Relaxed structures: MgCdZn2O4

In MgCdZn2O4, every Cd atom was replaced by Ca, Cu, Ge or Sn. Each began in the structure of MgCdZn2O4, and the atoms and the lattice relaxed within its symmetry.

MgCaZn2O4 (P-42m), relaxed in PBE (GPAW):
{"group": "P-42m", "cell": {"a": 4.838, "c": 4.618}, "sites": [["Ca", "1d", 0.5, 0.5, 0], ["Mg", "1a", 0, 0, 0], ["O", "4n", 0.232, 0.232, 0.7344], ["Zn", "2f", 0, 0.5, 0.5]]}

MgGeZn2O4 (P-42m), held on the lattice of MgCdZn2O4, relaxed in PBE (GPAW):
{"group": "P-42m", "cell": {"a": 4.753, "c": 4.713}, "sites": [["Ge", "1d", 0.5, 0.5, 0], ["Mg", "1a", 0, 0, 0], ["O", "4n", 0.2377, 0.2377, 0.7402], ["Zn", "2f", 0, 0.5, 0.5]]}
